Na6Te5O (P31m)

Na6Te5O was derived from Na6S5O (P3; itself made from NaS by substitution) by replacing S by Te.

Structure relaxed by PBEsol in the program VASP. Relaxed separately: the machine-learned potential MACE-MPA-0.

Computing times, on virtual CPUs of a shared server
Method | k-points | One run
PBEsol (VASP) | 5×5×6 | 4.1 min on 4 CPUs
MACE-MPA-0 | n/a | under 1 s on 1 CPU
One run is the wall time to compute the 12-atom cell from scratch, at fixed geometry with those k-points, plus any analysis of its bands, orbitals and charges, which differs between methods.

The density of states is a broadened average over interpolated bands, and can be 20% or more from the value at the Fermi level itself. The orbitals' densities at the program's own Fermi level add up to more than the PBEsol density of states. Two such values in three are over 10% too low, and some by half.

data_Na6Te5O
_symmetry_space_group_name_H-M 'P31m'
_symmetry_Int_Tables_number 157
_cell_length_a 8.259
_cell_length_b 8.259
_cell_length_c 6.163
_cell_angle_alpha 90
_cell_angle_beta 90
_cell_angle_gamma 120
loop_
_atom_site_label
_atom_site_fract_x
_atom_site_fract_y
_atom_site_fract_z
O1 0 0 0.9787
Na1 0 0.2773 0.0279
Na2 0 0.6404 0.5413
Te1 0.3333 0.6667 0.2834
Te2 0.3333 0.6667 0.7981
Te3 0 0 0.6509

Property | Method and value
Formation energy (eV/atom) | PBEsol gives −0.727, MACE-MPA-0 gives −0.831
Volume per atom (Å³) | PBEsol gives 30.34, MACE-MPA-0 gives 31.66
Bulk modulus (GPa) | MACE-MPA-0 gives 20
Density of states within 0.4 eV of E_F (states/eV per atom) | PBEsol gives 0.33

It has no band gap in PBEsol, and the states at the Fermi level are mainly Te p.

At 0 K, MACE-MPA-0 finds no imaginary vibration in a supercell of 24 atoms.